Relaxed structures: BaIrGa2

In BaIrGa2, every Ir atom was replaced by Ni, Cu or Pt. Each began in the structure of BaIrGa2, and the atoms and the lattice relaxed within its symmetry.

BaCuGa2 (R-3m), relaxed in PBEsol:
{"group": "R-3m", "cell": {"a": 4.203, "c": 18.03}, "sites": [["Ba", "3a", 0, 0, 0], ["Cu", "3b", 0, 0, 0.5], ["Ga", "6c", 0, 0, 0.2018]]}

BaNiGa2 (R-3m), held on the lattice of BaIrGa2, relaxed in r2SCAN:
{"group": "R-3m", "cell": {"a": 4.301, "c": 17.763}, "sites": [["Ba", "3a", 0, 0, 0], ["Ga", "6c", 0, 0, 0.1954], ["Ni", "3b", 0, 0, 0.5]]}

BaNiGa2 (R-3m), held on the lattice of BaIrGa2, relaxed in PBEsol:
{"group": "R-3m", "cell": {"a": 4.277, "c": 17.425}, "sites": [["Ba", "3a", 0, 0, 0], ["Ga", "6c", 0, 0, 0.1961], ["Ni", "3b", 0, 0, 0.5]]}
